Relaxed structures: InNbO4

The crystal structure of InNbO4 at 15 GPa was changed from Cmmm to I41md or I-4m2. The composition was held, and the atoms and the lattice relaxed at 15 GPa within each structure's symmetry.

InNbO4 (Cmmm), at 15 GPa, relaxed in PBEsol (GPAW):
{"group": "Cmmm", "cell": {"a": 6.605, "b": 6.724, "c": 3.09}, "sites": [["In", "2c", 0, 0.5, 0.5], ["Nb", "2a", 0, 0, 0], ["O", "4g", 0.2107, 0.5, 0], ["O", "4j", 0, 0.185, 0.5]]}

InNbO4 (I41md), at 15 GPa, relaxed in PBEsol (GPAW):
{"group": "I4_1md", "cell": {"a": 6.609, "c": 6.301}, "sites": [["In", "4a", 0, 0, 0.4985], ["Nb", "4a", 0, 0, 0.9916], ["O", "8b", 0, 0.1951, 0.7724], ["O", "8b", 0, 0.1991, 0.2325]]}

InNbO4 (I-4m2), at 15 GPa, relaxed in PBEsol (GPAW):
{"group": "I-4m2", "cell": {"a": 3.822, "c": 10.513}, "sites": [["In", "2c", 0, 0.5, 0.25], ["Nb", "2b", 0, 0, 0.5], ["O", "4e", 0, 0, 0.3131], ["O", "4f", 0, 0.5, 0.0309]]}
